Relaxed structures: AuCuNiSn

In AuCuNiSn, every Ni atom was replaced by Co, Pd or Ag. Each began in the structure of AuCuNiSn, and the atoms and the lattice relaxed within its symmetry.

AuCuNiSn (Ama2), relaxed in PBEsol (VASP):
{"group": "Ama2", "cell": {"a": 4.408, "b": 9.269, "c": 5.784}, "sites": [["Au", "4b", 0.25, 0.1454, 0.9978], ["Cu", "4b", 0.25, 0.4117, 0.2449], ["Ni", "4b", 0.25, 0.4095, 0.7653], ["Sn", "4b", 0.25, 0.1581, 0.492]]}

AuCuCoSn (Ama2), spin-polarized, relaxed in PBEsol (VASP):
{"group": "Ama2", "cell": {"a": 4.4, "b": 9.324, "c": 5.742}, "sites": [["Au", "4b", 0.25, 0.1494, 0.9972], ["Co", "4b", 0.25, 0.4151, 0.76], ["Cu", "4b", 0.25, 0.4129, 0.2497], ["Sn", "4b", 0.25, 0.1579, 0.4931]]}

AuCuPdSn (Ama2), relaxed in PBEsol (VASP):
{"group": "Ama2", "cell": {"a": 4.577, "b": 9.798, "c": 5.712}, "sites": [["Au", "4b", 0.25, 0.1492, 0.9845], ["Cu", "4b", 0.25, 0.4161, 0.2554], ["Pd", "4b", 0.25, 0.4095, 0.7647], ["Sn", "4b", 0.25, 0.1624, 0.4954]]}

AuCuAgSn (Ama2), relaxed in PBEsol (VASP):
{"group": "Ama2", "cell": {"a": 4.491, "b": 10.129, "c": 5.985}, "sites": [["Ag", "4b", 0.25, 0.4181, 0.7374], ["Au", "4b", 0.25, 0.1662, 0.984], ["Cu", "4b", 0.25, 0.4283, 0.2685], ["Sn", "4b", 0.25, 0.1602, 0.5101]]}

AuCuAgSn (Ama2), held on the lattice of AuCuNiSn, relaxed in r2SCAN (VASP):
{"group": "Ama2", "cell": {"a": 4.435, "b": 9.343, "c": 5.813}, "sites": [["Ag", "4b", 0.25, 0.4163, 0.7385], ["Au", "4b", 0.25, 0.1663, 0.9886], ["Cu", "4b", 0.25, 0.4184, 0.2619], ["Sn", "4b", 0.25, 0.1565, 0.5109]]}

AuCuAgSn (Ama2), held on the lattice of AuCuNiSn, relaxed in PBEsol (VASP):
{"group": "Ama2", "cell": {"a": 4.408, "b": 9.269, "c": 5.784}, "sites": [["Ag", "4b", 0.25, 0.4156, 0.7379], ["Au", "4b", 0.25, 0.166, 0.9891], ["Cu", "4b", 0.25, 0.4173, 0.2626], ["Sn", "4b", 0.25, 0.1556, 0.5103]]}
